Relaxed structures: MgTi2TaO6

Biaxial strain was applied to MgTi2TaO6 in the (0001) plane. Positive strain is tensile. The atoms and the rest of the lattice relaxed, so that the only stress is the imposed one.

MgTi2TaO6 (R3), -1.6% biaxial strain in the (0001) plane, relaxed in r2SCAN (VASP):
{"group": "R3", "cell": {"a": 5.079, "c": 14.082}, "sites": [["Mg", "3a", 0, 0, 0.0039], ["O", "9b", 0.0228, 0.6756, 0.273], ["O", "9b", 0.0252, 0.3564, 0.7721], ["Ta", "3a", 0, 0, 0.5103], ["Ti", "3a", 0, 0, 0.2028], ["Ti", "3a", 0, 0, 0.6995]]}

MgTi2TaO6 (R3), -1.6% biaxial strain in the (0001) plane, relaxed in PBEsol (Quantum ESPRESSO):
{"group": "R3", "cell": {"a": 5.03, "c": 14.197}, "sites": [["Mg", "3a", 0, 0, 0.0032], ["O", "9b", 0.026, 0.3551, 0.7717], ["O", "9b", 0.0282, 0.6779, 0.2732], ["Ta", "3a", 0, 0, 0.5099], ["Ti", "3a", 0, 0, 0.202], ["Ti", "3a", 0, 0, 0.7016]]}

MgTi2TaO6 (R3), -0.8% biaxial strain in the (0001) plane, relaxed in r2SCAN (VASP):
{"group": "R3", "cell": {"a": 5.12, "c": 13.954}, "sites": [["Mg", "3a", 0, 0, 0.0031], ["O", "9b", 0.0229, 0.6763, 0.2729], ["O", "9b", 0.0254, 0.3572, 0.7723], ["Ta", "3a", 0, 0, 0.51], ["Ti", "3a", 0, 0, 0.2033], ["Ti", "3a", 0, 0, 0.6996]]}

MgTi2TaO6 (R3), -0.8% biaxial strain in the (0001) plane, relaxed in PBEsol (Quantum ESPRESSO):
{"group": "R3", "cell": {"a": 5.07, "c": 14.072}, "sites": [["Mg", "3a", 0, 0, 0.0025], ["O", "9b", 0.0263, 0.3558, 0.7719], ["O", "9b", 0.0287, 0.6783, 0.2731], ["Ta", "3a", 0, 0, 0.5094], ["Ti", "3a", 0, 0, 0.2026], ["Ti", "3a", 0, 0, 0.702]]}

MgTi2TaO6 (R3), +0.8% biaxial strain in the (0001) plane, relaxed in r2SCAN (VASP):
{"group": "R3", "cell": {"a": 5.203, "c": 13.705}, "sites": [["Mg", "3a", 0, 0, 0.9986], ["O", "9b", 0.0005, 0.308, 0.8938], ["O", "9b", 0.011, 0.6901, 0.394], ["Ta", "3a", 0, 0, 0.4908], ["Ti", "3a", 0, 0, 0.3003], ["Ti", "3a", 0, 0, 0.7955]]}

MgTi2TaO6 (R3), +0.8% biaxial strain in the (0001) plane, relaxed in PBEsol (Quantum ESPRESSO):
{"group": "R3", "cell": {"a": 5.152, "c": 13.818}, "sites": [["Mg", "3a", 0, 0, 0.0009], ["O", "9b", 0.0265, 0.3568, 0.7724], ["O", "9b", 0.0295, 0.6793, 0.2729], ["Ta", "3a", 0, 0, 0.5084], ["Ti", "3a", 0, 0, 0.2039], ["Ti", "3a", 0, 0, 0.7024]]}

MgTi2TaO6 (R3), +1.6% biaxial strain in the (0001) plane, relaxed in r2SCAN (VASP):
{"group": "R3", "cell": {"a": 5.244, "c": 13.588}, "sites": [["Mg", "3a", 0, 0, 0.0005], ["O", "9b", 0.0001, 0.3075, 0.1065], ["O", "9b", 0.0241, 0.6782, 0.2726], ["Ta", "3a", 0, 0, 0.5087], ["Ti", "3a", 0, 0, 0.2052], ["Ti", "3a", 0, 0, 0.7]]}

MgTi2TaO6 (R3), +1.6% biaxial strain in the (0001) plane, relaxed in PBEsol (Quantum ESPRESSO):
{"group": "R3", "cell": {"a": 5.193, "c": 13.69}, "sites": [["Mg", "3a", 0, 0, 0], ["O", "9b", 0.0265, 0.3571, 0.7727], ["O", "9b", 0.0298, 0.6799, 0.2729], ["Ta", "3a", 0, 0, 0.508], ["Ti", "3a", 0, 0, 0.2045], ["Ti", "3a", 0, 0, 0.7024]]}

MgTi2TaO6 (R3), +1.6% biaxial strain in the (0001) plane, other dimensions held, relaxed in r2SCAN (VASP):
{"group": "R3", "cell": {"a": 5.244, "c": 13.827}, "sites": [["Mg", "3a", 0, 0, 0.0013], ["O", "9b", 0.0009, 0.3087, 0.1067], ["O", "9b", 0.0251, 0.6784, 0.2724], ["Ta", "3a", 0, 0, 0.5096], ["Ti", "3a", 0, 0, 0.2042], ["Ti", "3a", 0, 0, 0.6992]]}

MgTi2TaO6 (R3), +1.6% biaxial strain in the (0001) plane, other dimensions held, relaxed in PBEsol (Quantum ESPRESSO):
{"group": "R3", "cell": {"a": 5.193, "c": 13.945}, "sites": [["Mg", "3a", 0, 0, 0.0008], ["O", "9b", 0.0252, 0.3564, 0.7728], ["O", "9b", 0.0314, 0.6801, 0.2726], ["Ta", "3a", 0, 0, 0.5088], ["Ti", "3a", 0, 0, 0.2037], ["Ti", "3a", 0, 0, 0.7022]]}
